Relaxed structures: Hg2CrO4

In Hg2CrO4, every Cr atom was replaced by Mo or W. Each began in the structure of Hg2CrO4, and the atoms and the lattice relaxed within its symmetry.

Hg2WO4 (I4/mmm), held on the lattice of Hg2CrO4, relaxed in PBE (VASP):
{"group": "I4/mmm", "cell": {"a": 3.571, "c": 14.331}, "sites": [["Hg", "4e", 0, 0, 0.3138], ["O", "4c", 0, 0.5, 0], ["O", "4e", 0, 0, 0.1359], ["W", "2a", 0, 0, 0]]}
